Relaxed structures: WMoSSe3

In WMoSSe3, one S atom in 4 was replaced by N, I or Bi. All runs used one cell of 24 atoms, in which the atoms and the lattice relaxed.

N substituting for S in WMoSSe3 (P3m1), 1 in 4, relaxed in PBE+D3(BJ) (VASP):
{"group": "P3m1", "cell": {"a": 6.47, "c": 12.527}, "sites": [["Mo", "1b", "1/3", "2/3", 0.2637], ["Mo", "3d", 0.315, 0.1575, 0.2623], ["N", "1a", 0, 0, 0.3381], ["S", "3d", 0.5011, 0.0023, 0.3827], ["Se", "1a", 0, 0, 0.1144], ["Se", "1b", "1/3", "2/3", 0.6107], ["Se", "1b", "1/3", "2/3", 0.8831], ["Se", "3d", 0.3321, 0.166, 0.611], ["Se", "3d", 0.3345, 0.1673, 0.8829], ["Se", "3d", 0.5007, 0.0015, 0.1286], ["W", "1a", 0, 0, 0.7477], ["W", "3d", 0.0002, 0.5001, 0.7467]]}

I substituting for S in WMoSSe3 (P3m1), 1 in 4, relaxed in PBE+D3(BJ) (VASP):
{"group": "P3m1", "cell": {"a": 6.531, "c": 12.856}, "sites": [["I", "1a", 0, 0, 0.4016], ["Mo", "1b", "1/3", "2/3", 0.25], ["Mo", "3d", 0.3453, 0.1726, 0.2495], ["S", "3d", 0.0006, 0.5003, 0.3682], ["Se", "1a", 0, 0, 0.1232], ["Se", "1b", "1/3", "2/3", 0.6193], ["Se", "1b", "1/3", "2/3", 0.8841], ["Se", "3d", 0.0004, 0.5002, 0.1163], ["Se", "3d", 0.3326, 0.1663, 0.8836], ["Se", "3d", 0.336, 0.168, 0.6205], ["W", "1a", 0, 0, 0.7512], ["W", "3d", 0.0011, 0.5005, 0.7522]]}

Bi substituting for S in WMoSSe3 (P3m1), 1 in 4, relaxed in PBE+D3(BJ) (VASP):
{"group": "P3m1", "cell": {"a": 6.529, "c": 12.881}, "sites": [["Bi", "1a", 0, 0, 0.4107], ["Mo", "1b", "1/3", "2/3", 0.2494], ["Mo", "3d", 0.3382, 0.1691, 0.2475], ["S", "3d", 0.0008, 0.5004, 0.3655], ["Se", "1a", 0, 0, 0.1212], ["Se", "1b", "1/3", "2/3", 0.6199], ["Se", "1b", "1/3", "2/3", 0.8847], ["Se", "3d", 0.002, 0.501, 0.1162], ["Se", "3d", 0.3326, 0.1663, 0.8839], ["Se", "3d", 0.336, 0.168, 0.6215], ["W", "1a", 0, 0, 0.7518], ["W", "3d", 0.0015, 0.5008, 0.7528]]}
